Relaxed structures: Li2Y

In Li2Y, every Li atom was replaced by Ni, Ag or Pt. Each began in the structure of Li2Y, and the atoms and the lattice relaxed within its symmetry.

Li2Y (Fd-3m), relaxed in PBE (Quantum ESPRESSO):
{"group": "Fd-3m", "origin": 2, "cell": {"a": 8.296}, "sites": [["Li", "16c", 0, 0, 0], ["Y", "8b", 0.125, 0.125, 0.625]]}

Ni2Y (Fd-3m), relaxed in LDA (VASP):
{"group": "Fd-3m", "origin": 2, "cell": {"a": 6.99}, "sites": [["Ni", "16c", 0, 0, 0], ["Y", "8b", 0.125, 0.125, 0.625]]}

Ag2Y (Fd-3m), relaxed in PBE (Quantum ESPRESSO):
{"group": "Fd-3m", "origin": 2, "cell": {"a": 8.057}, "sites": [["Ag", "16c", 0, 0, 0], ["Y", "8b", 0.125, 0.125, 0.625]]}

Ag2Y (Fd-3m), relaxed in r2SCAN (VASP):
{"group": "Fd-3m", "origin": 2, "cell": {"a": 8.006}, "sites": [["Ag", "16c", 0, 0, 0], ["Y", "8b", 0.125, 0.125, 0.625]]}

Pt2Y (Fd-3m), relaxed in LDA (VASP):
{"group": "Fd-3m", "origin": 2, "cell": {"a": 7.551}, "sites": [["Pt", "16c", 0, 0, 0], ["Y", "8b", 0.125, 0.125, 0.625]]}

Pt2Y (Fd-3m), relaxed in r2SCAN (VASP):
{"group": "Fd-3m", "origin": 2, "cell": {"a": 7.651}, "sites": [["Pt", "16c", 0, 0, 0], ["Y", "8b", 0.125, 0.125, 0.625]]}

Ag2Y (Fd-3m), held on the lattice of Li2Y, relaxed in LDA (VASP):
{"group": "Fd-3m", "origin": 2, "cell": {"a": 8.053}, "sites": [["Ag", "16c", 0, 0, 0], ["Y", "8b", 0.125, 0.125, 0.625]]}

Ag2Y (Fd-3m), held on the lattice of Li2Y, relaxed in PBE (Quantum ESPRESSO):
{"group": "Fd-3m", "origin": 2, "cell": {"a": 8.296}, "sites": [["Ag", "16c", 0, 0, 0], ["Y", "8b", 0.125, 0.125, 0.625]]}

Ag2Y (Fd-3m), held on the lattice of Li2Y, relaxed in r2SCAN (VASP):
{"group": "Fd-3m", "origin": 2, "cell": {"a": 8.364}, "sites": [["Ag", "16c", 0, 0, 0], ["Y", "8b", 0.125, 0.125, 0.625]]}
